Relaxed structures: MoRu2Al

Films of MoRu2Al with (110) faces were cut to different thicknesses. Each has the bulk's composition, and bare surfaces. The in-plane lattice was held at the bulk's, and all atoms relaxed.

The (110) surface of MoRu2Al (Fm-3m), 4.3 Å film, relaxed in PBEsol (GPAW):
8
Lattice="4.2833 0 0 0 6.0574 0 0 0 15.1409" pbc="T T F"
Al 2.142 3.029 6.315
Ru 0 1.488 6.571
Ru 0 4.57 6.571
Mo 2.142 0 6.712
Mo 0 3.029 8.429
Ru 2.142 1.541 8.57
Ru 2.142 4.517 8.57
Al 0 0 8.826

The (110) surface of MoRu2Al (Fm-3m), 6.4 Å film, relaxed in PBEsol (GPAW):
12
Lattice="4.2833 0 0 0 6.0574 0 0 0 17.2819" pbc="T T F"
Al 2.142 3.029 6.29
Mo 2.142 0 6.602
Ru 0 1.509 6.61
Ru 0 4.548 6.61
Al 0 0 8.641
Ru 2.142 1.545 8.641
Mo 0 3.029 8.641
Ru 2.142 4.512 8.641
Mo 2.142 0 10.68
Ru 0 1.509 10.672
Ru 0 4.548 10.672
Al 2.142 3.029 10.992

The (110) surface of MoRu2Al (Fm-3m), 8.6 Å film, relaxed in PBEsol (GPAW):
16
Lattice="4.2833 0 0 0 6.0574 0 0 0 19.4228" pbc="T T F"
Al 2.142 3.029 6.305
Mo 2.142 0 6.597
Ru 0 1.511 6.597
Ru 0 4.547 6.597
Mo 0 3.029 8.549
Al 0 0 8.638
Ru 2.142 1.525 8.646
Ru 2.142 4.532 8.646
Ru 0 1.503 10.777
Al 2.142 3.029 10.785
Ru 0 4.554 10.777
Mo 2.142 0 10.874
Ru 2.142 1.518 12.826
Mo 0 3.029 12.826
Ru 2.142 4.539 12.826
Al 0 0 13.118
